Relaxed structures: AlB2N3

In AlB2N3, every Al atom was replaced by Sc, In or Sb. Each began in the structure of AlB2N3, and the atoms and the lattice relaxed within its symmetry.

AlB2N3 (Cm), unstable to distortion according to a learned potential, relaxed in PBE (VASP):
{"group": "Cm", "cell": {"a": 13.596, "b": 2.64, "c": 7.519, "beta": 121.76}, "sites": [["Al", "2a", 0.3234, 0, 0.7151], ["Al", "2a", 0.3959, 0.5, 0.4068], ["B", "2a", 0.0158, 0, 0.0457], ["B", "2a", 0.1101, 0.5, 0.7052], ["B", "2a", 0.1791, 0.5, 0.3364], ["B", "2a", 0.2817, 0, 0.0083], ["N", "2a", 0.0537, 0, 0.6285], ["N", "2a", 0.1253, 0, 0.2458], ["N", "2a", 0.239, 0.5, 0.8738], ["N", "2a", 0.2953, 0.5, 0.5276], ["N", "2a", 0.3483, 0, 0.2218], ["N", "2a", 0.4657, 0, 0.9517]]}

AlB2N3 (Cm), unstable to distortion according to a learned potential, relaxed in LDA (CP2K):
{"group": "Cm", "cell": {"a": 12.908, "b": 2.612, "c": 7.348, "beta": 119.87}, "sites": [["Al", "2a", 0.3198, 0, 0.7123], ["Al", "2a", 0.3984, 0.5, 0.4089], ["B", "2a", 0.0149, 0, 0.0369], ["B", "2a", 0.1115, 0.5, 0.7125], ["B", "2a", 0.1748, 0.5, 0.3331], ["B", "2a", 0.2848, 0, 0.0148], ["N", "2a", 0.0559, 0, 0.6317], ["N", "2a", 0.1216, 0, 0.2404], ["N", "2a", 0.2411, 0.5, 0.8821], ["N", "2a", 0.2908, 0.5, 0.5257], ["N", "2a", 0.354, 0, 0.2273], ["N", "2a", 0.4657, 0, 0.9409]]}

ScB2N3 (Cm), relaxed in PBE (VASP):
{"group": "Cm", "cell": {"a": 14.069, "b": 2.69, "c": 7.779, "beta": 121.45}, "sites": [["B", "2a", 0.0011, 0, 0.0633], ["B", "2a", 0.1452, 0.5, 0.0315], ["B", "2a", 0.1494, 0.5, 0.5161], ["B", "2a", 0.3124, 0, 0.5425], ["N", "2a", 0.0974, 0, 0.0424], ["N", "2a", 0.1004, 0, 0.5019], ["N", "2a", 0.2408, 0.5, 0.0093], ["N", "2a", 0.2722, 0.5, 0.5884], ["N", "2a", 0.3756, 0, 0.4553], ["N", "2a", 0.4514, 0, 0.0722], ["Sc", "2a", 0.273, 0, 0.8596], ["Sc", "2a", 0.4143, 0.5, 0.3176]]}

ScB2N3 (Cm), relaxed in LDA (CP2K):
{"group": "Cm", "cell": {"a": 13.893, "b": 2.658, "c": 7.585, "beta": 122.71}, "sites": [["B", "2a", 0.1437, 0.5, 0.0322], ["B", "2a", 0.15, 0.5, 0.5099], ["B", "2a", 0.3161, 0, 0.5472], ["B", "2a", 0.4987, 0.5, 0.0631], ["N", "2a", 0.096, 0, 0.0434], ["N", "2a", 0.1012, 0, 0.4981], ["N", "2a", 0.24, 0.5, 0.0105], ["N", "2a", 0.2742, 0.5, 0.5892], ["N", "2a", 0.3818, 0, 0.4638], ["N", "2a", 0.449, 0, 0.0722], ["Sc", "2a", 0.2685, 0, 0.8544], ["Sc", "2a", 0.4142, 0.5, 0.3159]]}

SbB2N3 (Cm), relaxed in LDA (CP2K) (doubtful: it relaxed to a cell whose proportions differ from the given one's by over 8%):
{"group": "Cm", "cell": {"a": 14.024, "b": 2.687, "c": 9.105, "beta": 115.59}, "sites": [["B", "2a", 0.1396, 0.5, 0.0537], ["B", "2a", 0.1569, 0.5, 0.5044], ["B", "2a", 0.3146, 0, 0.5277], ["B", "2a", 0.4791, 0.5, 0.0179], ["N", "2a", 0.09, 0, 0.0522], ["N", "2a", 0.1062, 0, 0.4888], ["N", "2a", 0.2408, 0.5, 0.0489], ["N", "2a", 0.2672, 0.5, 0.5355], ["N", "2a", 0.4083, 0, 0.5041], ["N", "2a", 0.4281, 0, 0.0005], ["Sb", "2a", 0.2626, 0, 0.8987], ["Sb", "2a", 0.44, 0.5, 0.3677]]}

SbB2N3 (Cm), held on the lattice of AlB2N3, relaxed in PBE (VASP) (doubtful: the result may have an error that comes from the set-up or the analysis):
{"group": "Cm", "cell": {"a": 13.597, "b": 2.64, "c": 7.519, "beta": 121.76}, "sites": [["B", "2a", 0.0339, 0.5, 0.224], ["B", "2a", 0.038, 0, 0.9565], ["B", "2a", 0.1524, 0.5, 0.8385], ["B", "2a", 0.3275, 0, 0.1138], ["N", "2a", 0.0073, 0, 0.1034], ["N", "2a", 0.0566, 0.5, 0.8836], ["N", "2a", 0.1326, 0, 0.7084], ["N", "2a", 0.1643, 0.5, 0.3795], ["N", "2a", 0.2743, 0.5, 0.0313], ["N", "2a", 0.4462, 0, 0.3034], ["Sb", "2a", 0.2518, 0, 0.6078], ["Sb", "2a", 0.4484, 0.5, 0.5164]]}

SbB2N3 (Cm), held on the lattice of AlB2N3, relaxed in LDA (CP2K) (doubtful: the result may have an error that comes from the set-up or the analysis):
{"group": "Cm", "cell": {"a": 12.908, "b": 2.612, "c": 7.348, "beta": 119.87}, "sites": [["B", "2a", 0.0338, 0, 0.9525], ["B", "2a", 0.0381, 0.5, 0.231], ["B", "2a", 0.1518, 0.5, 0.8353], ["B", "2a", 0.3253, 0, 0.1136], ["N", "2a", 0.0114, 0, 0.1132], ["N", "2a", 0.0495, 0.5, 0.8744], ["N", "2a", 0.1334, 0, 0.707], ["N", "2a", 0.1706, 0.5, 0.3795], ["N", "2a", 0.2729, 0.5, 0.0291], ["N", "2a", 0.4439, 0, 0.3056], ["Sb", "2a", 0.2568, 0, 0.608], ["Sb", "2a", 0.4458, 0.5, 0.5176]]}
